Relaxed structures: Sc6InN7

One point defect at a time was put into Sc6InN7: O interstitial; H interstitial. The perfect cell has 28 atoms. Its lattice was held, and the atoms relaxed.

A neutral O interstitial in Sc6InN7 (R-3), 28-atom cell, relaxed in r2SCAN (VASP):
{"group": "R3", "cell": {"a": 8.479, "c": 15.708}, "sites": [["In", "3a", 0, 0, 0.2469], ["In", "3a", 0, 0, 0.7488], ["N", "3a", 0, 0, 0.0241], ["N", "3a", 0, 0, 0.4966], ["N", "9b", 0.0476, 0.8044, 0.6615], ["N", "9b", 0.049, 0.8033, 0.1627], ["N", "9b", 0.1322, 0.4123, 0.4956], ["N", "9b", 0.1375, 0.4231, 0.998], ["O", "3a", 0, 0, 0.9331], ["Sc", "9b", 0.0478, 0.8106, 0.4143], ["Sc", "9b", 0.0511, 0.7957, 0.9131], ["Sc", "9b", 0.1358, 0.4213, 0.7497], ["Sc", "9b", 0.1415, 0.4317, 0.2467]]}

A neutral O interstitial in Sc6InN7 (R-3), 28-atom cell, relaxed in PBEsol (GPAW):
{"group": "R3", "cell": {"a": 8.401, "c": 15.566}, "sites": [["In", "3a", 0, 0, 0.2471], ["In", "3a", 0, 0, 0.7488], ["N", "3a", 0, 0, 0.0213], ["N", "3a", 0, 0, 0.4969], ["N", "9b", 0.0472, 0.8037, 0.6614], ["N", "9b", 0.0488, 0.8031, 0.1621], ["N", "9b", 0.1308, 0.4112, 0.4961], ["N", "9b", 0.1367, 0.4228, 0.9986], ["O", "3a", 0, 0, 0.9307], ["Sc", "9b", 0.0481, 0.8109, 0.4146], ["Sc", "9b", 0.0519, 0.7958, 0.9136], ["Sc", "9b", 0.1365, 0.4217, 0.7498], ["Sc", "9b", 0.1417, 0.4318, 0.247]]}

A neutral H interstitial in Sc6InN7 (R-3), 28-atom cell, relaxed in r2SCAN (VASP):
{"group": "R3", "cell": {"a": 8.479, "c": 15.708}, "sites": [["H", "3a", 0, 0, 0.9356], ["In", "3a", 0, 0, 0.248], ["In", "3a", 0, 0, 0.7484], ["N", "3a", 0, 0, 0.0014], ["N", "3a", 0, 0, 0.4978], ["N", "9b", 0.0467, 0.8042, 0.6623], ["N", "9b", 0.0487, 0.8069, 0.162], ["N", "9b", 0.1387, 0.4237, 0.9999], ["N", "9b", 0.1393, 0.4251, 0.5005], ["Sc", "9b", 0.0472, 0.8107, 0.4146], ["Sc", "9b", 0.0514, 0.7961, 0.9128], ["Sc", "9b", 0.1389, 0.424, 0.7479], ["Sc", "9b", 0.1413, 0.4316, 0.2477]]}

A neutral H interstitial in Sc6InN7 (R-3), 28-atom cell, relaxed in PBEsol (GPAW):
{"group": "R3", "cell": {"a": 8.401, "c": 15.566}, "sites": [["H", "3a", 0, 0, 0.9333], ["In", "3a", 0, 0, 0.2481], ["In", "3a", 0, 0, 0.7482], ["N", "3a", 0, 0, 0.0009], ["N", "3a", 0, 0, 0.4979], ["N", "9b", 0.0467, 0.8034, 0.6621], ["N", "9b", 0.049, 0.8064, 0.1617], ["N", "9b", 0.1378, 0.423, 0.0004], ["N", "9b", 0.1388, 0.4246, 0.501], ["Sc", "9b", 0.0472, 0.8107, 0.4148], ["Sc", "9b", 0.0515, 0.7967, 0.9131], ["Sc", "9b", 0.1394, 0.4243, 0.7478], ["Sc", "9b", 0.1414, 0.4315, 0.2478]]}
